Relaxed structures: Pb3Zn2S2Te3

In Pb3Zn2S2Te3, a fraction x of the S atoms was replaced by Se. Every composition used one cell of 10 atoms with 2 of these sites, and the atoms and the lattice relaxed.

Pb3Zn2S2Te3 (Cm), relaxed in rev-vdW-DF2 (CP2K):
{"group": "Cm", "cell": {"a": 16.981, "b": 4.168, "c": 10.945, "beta": 125.43}, "sites": [["Pb", "2a", 0.0892, 0.5, 0.8944], ["Pb", "2a", 0.2286, 0, 0.2952], ["Pb", "2a", 0.2912, 0.5, 0.7348], ["S", "2a", 0.0775, 0.5, 0.3929], ["S", "2a", 0.4737, 0.5, 0.0214], ["Te", "2a", 0.1291, 0, 0.7386], ["Te", "2a", 0.3263, 0.5, 0.2219], ["Te", "2a", 0.3725, 0, 0.6315], ["Zn", "2a", 0.0213, 0, 0.4321], ["Zn", "2a", 0.4906, 0, 0.1371]]}

Pb3Zn2SeSTe3 (Cm), relaxed in r2SCAN (our DFT code):
{"group": "Cm", "cell": {"a": 17.134, "b": 4.184, "c": 11.201, "beta": 126.74}, "sites": [["Pb", "2a", 0.2151, 0, 0.2781], ["Pb", "2a", 0.2671, 0.5, 0.7033], ["Pb", "2a", 0.4114, 0, 0.1167], ["S", "2a", 0.4253, 0, 0.6032], ["Se", "2a", 0.0246, 0, 0.9793], ["Te", "2a", 0.1305, 0.5, 0.3689], ["Te", "2a", 0.1718, 0, 0.7688], ["Te", "2a", 0.3719, 0.5, 0.2655], ["Zn", "2a", 0.0038, 0.5, 0.8516], ["Zn", "2a", 0.4785, 0.5, 0.5646]]}

Pb3Zn2SeSTe3 (Cm), relaxed in rev-vdW-DF2 (CP2K):
{"group": "Cm", "cell": {"a": 16.831, "b": 4.237, "c": 11.108, "beta": 125.26}, "sites": [["Pb", "2a", 0.2121, 0, 0.2807], ["Pb", "2a", 0.2726, 0.5, 0.702], ["Pb", "2a", 0.407, 0, 0.1078], ["S", "2a", 0.4275, 0, 0.6044], ["Se", "2a", 0.0232, 0, 0.9822], ["Te", "2a", 0.1245, 0.5, 0.3712], ["Te", "2a", 0.1761, 0, 0.776], ["Te", "2a", 0.3663, 0.5, 0.2603], ["Zn", "2a", 0.0095, 0.5, 0.855], ["Zn", "2a", 0.4812, 0.5, 0.5605]]}

Pb3Zn2Se2Te3 (Cm), relaxed in r2SCAN (our DFT code):
{"group": "Cm", "cell": {"a": 17.011, "b": 4.233, "c": 11.322, "beta": 126.19}, "sites": [["Pb", "2a", 0.2123, 0, 0.276], ["Pb", "2a", 0.2692, 0.5, 0.6961], ["Pb", "2a", 0.4106, 0, 0.1191], ["Se", "2a", 0.022, 0, 0.9824], ["Se", "2a", 0.4215, 0, 0.6035], ["Te", "2a", 0.1288, 0.5, 0.3665], ["Te", "2a", 0.1752, 0, 0.7644], ["Te", "2a", 0.3728, 0.5, 0.2681], ["Zn", "2a", 0.0044, 0.5, 0.8611], ["Zn", "2a", 0.4832, 0.5, 0.5629]]}

Pb3Zn2Se2Te3 (Cm), relaxed in rev-vdW-DF2 (CP2K):
{"group": "Cm", "cell": {"a": 16.676, "b": 4.292, "c": 11.219, "beta": 124.73}, "sites": [["Pb", "2a", 0.2088, 0, 0.2788], ["Pb", "2a", 0.275, 0.5, 0.6967], ["Pb", "2a", 0.4059, 0, 0.1099], ["Se", "2a", 0.0216, 0, 0.9836], ["Se", "2a", 0.4218, 0, 0.6028], ["Te", "2a", 0.1226, 0.5, 0.3703], ["Te", "2a", 0.179, 0, 0.7724], ["Te", "2a", 0.3664, 0.5, 0.262], ["Zn", "2a", 0.0133, 0.5, 0.8646], ["Zn", "2a", 0.4856, 0.5, 0.559]]}
